Relaxed structures: CoPt2Ni

In CoPt2Ni, every Ni atom was replaced by Fe or Cu. Each began in the structure of CoPt2Ni, and the atoms and the lattice relaxed within its symmetry.

CoPt2Fe (Pmmm), spin-polarized, relaxed in PBE (VASP):
{"group": "Pmmm", "cell": {"a": 2.71, "b": 3.739, "c": 5.438}, "sites": [["Co", "1a", 0, 0, 0], ["Fe", "1c", 0, 0, 0.5], ["Pt", "2t", 0.5, 0.5, 0.2473]]}
